Relaxed structures: TiIrGe

In TiIrGe, one Ti atom in 12 was replaced by Zr, Nb or Hf. All runs used one cell of 36 atoms, in which the atoms and the lattice relaxed.

TiIrGe (P-62c), relaxed in r2SCAN:
{"group": "P-62c", "cell": {"a": 6.859, "c": 6.827}, "sites": [["Ge", "6g", 0, 0.7229, 0], ["Ir", "2b", 0, 0, 0.25], ["Ir", "4f", "1/3", "2/3", 0.5397], ["Ti", "6h", 0.0287, 0.4043, 0.25]]}

TiIrGe (P-62c), relaxed in PBEsol:
{"group": "P-62c", "cell": {"a": 6.851, "c": 6.726}, "sites": [["Ge", "6g", 0, 0.2776, 0], ["Ir", "2b", 0, 0, 0.25], ["Ir", "4f", "1/3", "2/3", 0.0398], ["Ti", "6h", 0.0299, 0.6247, 0.75]]}

TiIrGe (P-62c), relaxed in HSE06:
{"group": "P-62c", "cell": {"a": 6.843, "c": 6.782}, "sites": [["Ge", "6g", 0, 0.2768, 0], ["Ir", "2b", 0, 0, 0.25], ["Ir", "4f", "1/3", "2/3", 0.04], ["Ti", "6h", 0.0281, 0.6229, 0.75]]}

Zr substituting for Ti in TiIrGe (P-62c), 1 in 12, relaxed in r2SCAN:
36
Lattice="6.8682 -0.0156 0 -3.4476 5.9644 0 0 0 13.7299" pbc="T T T"
Ir -0.031 4.001 0.227
Ti 4.194 0.141 1.716
Zr 1.51 2.25 1.716
Ti 4.628 3.541 1.716
Ir 3.392 5.898 1.716
Ir -0.031 4.001 3.205
Ge 5.916 1.621 3.448
Ge 2.488 4.31 3.496
Ge -1.566 5.951 3.464
Ir 3.451 1.97 3.756
Ir -0.001 0.002 5.19
Ti 1.192 2.404 5.18
Ti -1.955 3.725 5.166
Ti 0.744 5.791 5.171
Ir 3.425 1.981 6.616
Ge 5.907 1.644 6.879
Ge 2.47 4.297 6.885
Ge -1.539 5.958 6.882
Ir -0.01 3.973 7.149
Ir 0 0.003 8.581
Ti 4.188 0.159 8.581
Ti 1.479 2.237 8.581
Ti 4.618 3.542 8.581
Ir -0.01 3.973 10.014
Ge 5.907 1.644 10.283
Ge 2.47 4.297 10.278
Ge -1.539 5.958 10.281
Ir 3.425 1.981 10.546
Ir -0.001 0.002 11.972
Ti 1.192 2.404 11.982
Ti -1.955 3.725 11.996
Ti 0.744 5.791 11.991
Ir 3.451 1.97 13.406
Ge 5.916 1.621 13.714
Ge 2.488 4.31 13.667
Ge -1.566 5.951 13.698

Zr substituting for Ti in TiIrGe (P-62c), 1 in 12, relaxed in PBEsol:
36
Lattice="6.858 -0.0159 0 -3.4427 5.9552 0 0 0 13.5327" pbc="T T T"
Ir -0.03 3.993 0.228
Ti 4.182 0.153 1.692
Zr 1.512 2.244 1.692
Ti 4.613 3.525 1.692
Ir 3.389 5.89 1.692
Ir -0.03 3.993 3.155
Ge 5.907 1.619 3.398
Ge 2.483 4.299 3.448
Ge -1.56 5.941 3.415
Ir 3.445 1.966 3.704
Ir -0.001 0.003 5.116
Ti 1.184 2.407 5.107
Ti -1.944 3.721 5.092
Ti 0.741 5.774 5.097
Ir 3.421 1.979 6.523
Ge 5.897 1.644 6.781
Ge 2.464 4.289 6.786
Ge -1.534 5.949 6.783
Ir -0.01 3.968 7.047
Ir 0 0.004 8.458
Ti 4.181 0.165 8.458
Ti 1.482 2.232 8.458
Ti 4.607 3.534 8.458
Ir -0.01 3.968 9.869
Ge 5.897 1.644 10.135
Ge 2.464 4.289 10.13
Ge -1.534 5.949 10.133
Ir 3.421 1.979 10.392
Ir -0.001 0.003 11.799
Ti 1.184 2.407 11.809
Ti -1.944 3.721 11.824
Ti 0.741 5.774 11.819
Ir 3.445 1.966 13.212
Ge 5.907 1.619 13.517
Ge 2.483 4.299 13.468
Ge -1.56 5.941 13.501

Zr substituting for Ti in TiIrGe (P-62c), 1 in 12, relaxed in HSE06:
36
Lattice="6.852 -0.0155 0 -3.4394 5.9521 0 0 0 13.6356" pbc="T T T"
Ir -0.033 3.995 0.226
Ti 4.178 0.137 1.704
Zr 1.508 2.248 1.704
Ti 4.619 3.53 1.704
Ir 3.384 5.886 1.704
Ir -0.033 3.995 3.183
Ge 5.907 1.615 3.426
Ge -1.568 5.939 3.442
Ge 2.482 4.306 3.475
Ir 3.443 1.966 3.731
Ti 1.2 2.401 5.145
Ti -1.951 3.708 5.129
Ti 0.735 5.786 5.134
Ir -0.001 0.002 5.167
Ir 3.416 1.978 6.565
Ge 5.893 1.642 6.835
Ge 2.463 4.288 6.841
Ge -1.533 5.945 6.839
Ir -0.009 3.964 7.098
Ir 0 0.003 8.522
Ti 4.169 0.159 8.522
Ti 1.483 2.239 8.522
Ti 4.611 3.523 8.522
Ir -0.009 3.964 9.947
Ge 5.893 1.642 10.209
Ge 2.463 4.288 10.204
Ge -1.533 5.945 10.206
Ir 3.416 1.978 10.479
Ir -0.001 0.002 11.878
Ti 1.2 2.401 11.9
Ti -1.951 3.708 11.915
Ti 0.735 5.786 11.91
Ir 3.443 1.966 13.313
Ge 5.907 1.615 13.618
Ge 2.482 4.306 13.569
Ge -1.568 5.939 13.602

Nb substituting for Ti in TiIrGe (P-62c), 1 in 12, relaxed in r2SCAN:
36
Lattice="6.8464 -0.0021 0 -3.425 5.9396 0 0 0 13.7342" pbc="T T T"
Ir 0 3.962 0.276
Ir 0.012 0.004 1.717
Ti 4.191 0.159 1.717
Nb 1.526 2.202 1.717
Ti 4.604 3.534 1.717
Ir 0 3.962 3.157
Ge 5.894 1.635 3.454
Ge 2.483 4.32 3.452
Ge -1.536 5.92 3.467
Ir 3.41 1.982 3.717
Ir 6.843 -0.001 5.189
Ti 1.181 2.401 5.17
Ti -1.94 3.712 5.167
Ti 0.752 5.765 5.169
Ir 3.42 1.98 6.587
Ge 1.902 0.002 6.882
Ge 5.891 1.651 6.88
Ge 2.471 4.286 6.882
Ir -0.003 3.962 7.15
Ir -0.002 0.002 8.584
Ti 4.169 0.174 8.584
Ti 1.487 2.235 8.584
Ti 4.607 3.53 8.584
Ir -0.003 3.962 10.017
Ge 1.902 0.002 10.286
Ge 5.891 1.651 10.287
Ge 2.471 4.286 10.286
Ir 3.42 1.98 10.581
Ir 6.843 -0.001 11.978
Ti 1.181 2.401 11.998
Ti -1.94 3.712 12.001
Ti 0.752 5.765 11.999
Ir 3.41 1.982 13.45
Ge 5.894 1.635 13.713
Ge 2.483 4.32 13.716
Ge -1.536 5.92 13.7

Nb substituting for Ti in TiIrGe (P-62c), 1 in 12, relaxed in PBEsol:
36
Lattice="6.8395 -0.0026 0 -3.422 5.9322 0 0 0 13.5289" pbc="T T T"
Ir -0.003 3.958 0.276
Ir 0.008 0.004 1.691
Ti 4.175 0.174 1.691
Nb 1.523 2.202 1.691
Ti 4.591 3.524 1.691
Ir -0.003 3.958 3.106
Ge 5.888 1.635 3.402
Ge 2.476 4.308 3.399
Ge -1.531 5.916 3.414
Ir 3.412 1.979 3.666
Ir 6.836 -0.003 5.108
Ti 1.176 2.403 5.093
Ti -1.929 3.708 5.088
Ti 0.748 5.75 5.091
Ir 3.418 1.976 6.488
Ge 1.903 0.001 6.778
Ge 5.885 1.65 6.777
Ge 2.467 4.278 6.779
Ir -0.003 3.956 7.042
Ir -0.001 0.001 8.456
Ti 4.166 0.181 8.456
Ti 1.493 2.229 8.456
Ti 4.597 3.521 8.456
Ir -0.003 3.956 9.869
Ge 1.903 0.001 10.133
Ge 5.885 1.65 10.134
Ge 2.467 4.278 10.133
Ir 3.418 1.976 10.423
Ir 6.836 -0.003 11.803
Ti 1.176 2.403 11.818
Ti -1.929 3.708 11.823
Ti 0.748 5.75 11.82
Ir 3.412 1.979 13.245
Ge 5.888 1.635 13.509
Ge 2.476 4.308 13.512
Ge -1.531 5.916 13.497

Nb substituting for Ti in TiIrGe (P-62c), 1 in 12, relaxed in HSE06:
36
Lattice="6.8295 -0.0027 0 -3.4172 5.9257 0 0 0 13.6424" pbc="T T T"
Ir -0.001 3.954 0.272
Ir 0.013 0.005 1.705
Ti 4.175 0.154 1.705
Nb 1.518 2.198 1.705
Ti 4.596 3.52 1.705
Ir -0.001 3.954 3.139
Ge 5.885 1.623 3.439
Ge 2.48 4.317 3.435
Ge -1.543 5.907 3.452
Ir 3.401 1.977 3.691
Ti 1.185 2.4 5.138
Ti -1.935 3.695 5.134
Ti 0.743 5.755 5.136
Ir 6.826 -0.003 5.181
Ir 3.412 1.975 6.54
Ge 1.903 0.003 6.844
Ge 5.874 1.65 6.842
Ge 2.462 4.271 6.844
Ir -0.004 3.952 7.105
Ir -0.001 0.002 8.527
Ti 4.146 0.171 8.527
Ti 1.489 2.242 8.527
Ti 4.603 3.51 8.527
Ir -0.004 3.952 9.948
Ge 1.903 0.003 10.209
Ge 5.874 1.65 10.211
Ge 2.462 4.271 10.209
Ir 3.412 1.975 10.513
Ir 6.826 -0.003 11.872
Ti 1.185 2.4 11.915
Ti -1.935 3.695 11.919
Ti 0.743 5.755 11.917
Ir 3.401 1.977 13.362
Ge 5.885 1.623 13.614
Ge 2.48 4.317 13.618
Ge -1.543 5.907 13.601

Hf substituting for Ti in TiIrGe (P-62c), 1 in 12, relaxed in r2SCAN:
36
Lattice="6.8651 -0.0114 0 -3.4425 5.9614 0 0 0 13.7161" pbc="T T T"
Ir -0.022 3.993 0.237
Ti 4.192 0.146 1.715
Hf 1.513 2.249 1.715
Ti 4.628 3.547 1.715
Ir 3.399 5.911 1.715
Ir -0.022 3.993 3.192
Ge 5.914 1.628 3.443
Ge 2.489 4.311 3.482
Ge -1.558 5.948 3.457
Ir 3.443 1.972 3.741
Ir -0.002 0.003 5.177
Ti 1.191 2.405 5.169
Ti -1.952 3.723 5.159
Ti 0.746 5.787 5.163
Ir 3.425 1.982 6.604
Ge 5.907 1.646 6.87
Ge 2.471 4.299 6.874
Ge -1.536 5.957 6.872
Ir -0.008 3.972 7.14
Ir -0.001 0.002 8.573
Ti 4.186 0.163 8.573
Ti 1.479 2.236 8.573
Ti 4.618 3.543 8.573
Ir -0.008 3.972 10.005
Ge 5.907 1.646 10.275
Ge 2.471 4.299 10.271
Ge -1.536 5.957 10.273
Ir 3.425 1.982 10.541
Ir -0.002 0.003 11.968
Ti 1.191 2.405 11.976
Ti -1.952 3.723 11.986
Ti 0.746 5.787 11.982
Ir 3.443 1.972 13.404
Ge 5.914 1.628 13.702
Ge 2.489 4.311 13.663
Ge -1.558 5.948 13.688

Hf substituting for Ti in TiIrGe (P-62c), 1 in 12, relaxed in PBEsol:
36
Lattice="6.8555 -0.0117 0 -3.4379 5.9529 0 0 0 13.5219" pbc="T T T"
Ir -0.02 3.985 0.236
Ti 4.183 0.156 1.69
Hf 1.516 2.243 1.69
Ti 4.615 3.532 1.69
Ir 3.397 5.904 1.69
Ir -0.02 3.985 3.145
Ge 5.903 1.627 3.395
Ge 2.486 4.303 3.437
Ge -1.552 5.937 3.411
Ir 3.438 1.969 3.691
Ir -0.002 0.004 5.107
Ti 1.182 2.409 5.097
Ti -1.943 3.719 5.088
Ti 0.742 5.771 5.091
Ir 3.42 1.98 6.513
Ge 5.896 1.647 6.774
Ge 2.466 4.29 6.778
Ge -1.531 5.948 6.776
Ir -0.008 3.967 7.04
Ir -0.001 0.003 8.451
Ti 4.179 0.169 8.451
Ti 1.483 2.231 8.451
Ti 4.606 3.535 8.451
Ir -0.008 3.967 9.862
Ge 5.896 1.647 10.128
Ge 2.466 4.29 10.125
Ge -1.531 5.948 10.127
Ir 3.42 1.98 10.389
Ir -0.002 0.004 11.796
Ti 1.182 2.409 11.806
Ti -1.943 3.719 11.815
Ti 0.742 5.771 11.812
Ir 3.438 1.969 13.211
Ge 5.903 1.627 13.508
Ge 2.486 4.303 13.466
Ge -1.552 5.937 13.492

Hf substituting for Ti in TiIrGe (P-62c), 1 in 12, relaxed in HSE06:
36
Lattice="6.8497 -0.0123 0 -3.4355 5.9503 0 0 0 13.6283" pbc="T T T"
Ir -0.026 3.989 0.233
Ti 4.175 0.14 1.704
Hf 1.51 2.248 1.704
Ti 4.62 3.535 1.704
Ir 3.387 5.893 1.704
Ir -0.026 3.989 3.174
Ge 5.904 1.62 3.423
Ge -1.561 5.938 3.438
Ge 2.483 4.307 3.468
Ir 3.437 1.968 3.722
Ti 1.198 2.403 5.138
Ti -1.947 3.707 5.126
Ti 0.736 5.783 5.13
Ir -0.001 0.003 5.157
Ir 3.417 1.978 6.559
Ge 5.892 1.644 6.83
Ge 2.465 4.29 6.834
Ge -1.531 5.944 6.833
Ir -0.008 3.964 7.094
Ir 0 0.002 8.518
Ti 4.167 0.161 8.518
Ti 1.482 2.24 8.518
Ti 4.613 3.526 8.518
Ir -0.008 3.964 9.941
Ge 5.892 1.644 10.206
Ge 2.465 4.29 10.201
Ge -1.531 5.944 10.203
Ir 3.417 1.978 10.476
Ir -0.001 0.003 11.878
Ti 1.198 2.403 11.897
Ti -1.947 3.707 11.91
Ti 0.736 5.783 11.905
Ir 3.437 1.968 13.313
Ge 5.904 1.62 13.612
Ge 2.483 4.307 13.567
Ge -1.561 5.938 13.597
